Crystal record: SrHfRu2Si2 (P4mm)

The starting structure is that of LaFeSi (P4/nmm), with La replaced by equal parts of Sr and Hf and Fe replaced by Ru in one ordered arrangement.

How was it computed?
Structure relaxed by PBE in the program VASP. Also run on that structure: r2SCAN (VASP). Relaxed separately: the machine-learned potential MACE-MPA-0.

Computing times, on virtual CPUs of a shared server
Method | k-points | One run
PBE (VASP) | 9×9×5 | 70 s on 1 CPU
r2SCAN (VASP) | 9×9×5 | 3.1 min on 1 CPU
MACE-MPA-0 | n/a | under 1 s on 1 CPU
One run is the wall time to compute the 6-atom cell from scratch, at fixed geometry with those k-points, plus any analysis of its bands, orbitals and charges, which differs between methods.

The density of states is a broadened average over interpolated bands, and can be 20% or more from the value at the Fermi level itself.

Where are the atoms?
The crystal is tetragonal (P4mm). Its primitive cell in JSON:
{"lattice_angstrom": [[4.1504, 0.0, 0.0], [0.0, -4.1504, 0.0], [0.0, 0.0, -7.1743]], "species": ["Si", "Si", "Sr", "Ru", "Ru", "Hf"], "fractional": [[0.5, 0.5, 0.8025], [0.0, 0.0, 0.1606], [0.5, 0.5, 0.3472], [0.0, 0.5, 0.9775], [0.5, 0.0, 0.9775], [0.0, 0.0, 0.7347]]}

What is known of its stability?
At 0 K, MACE-MPA-0 finds no imaginary vibration in a supercell of 24 atoms.

What does the calculation predict?
Property | PBE | MACE-MPA-0 | r2SCAN
Formation energy (eV/atom) | −0.526 | −0.553 | n/a
Volume per atom (Å³) | 20.60 | 20.24 | n/a
Bulk modulus (GPa) | n/a | 88 | n/a
Density of states at E_F (states/eV per atom) | 0.68 | n/a | 0.62

It has no band gap in PBE, and the states at the Fermi level are mainly Ru d and Hf d.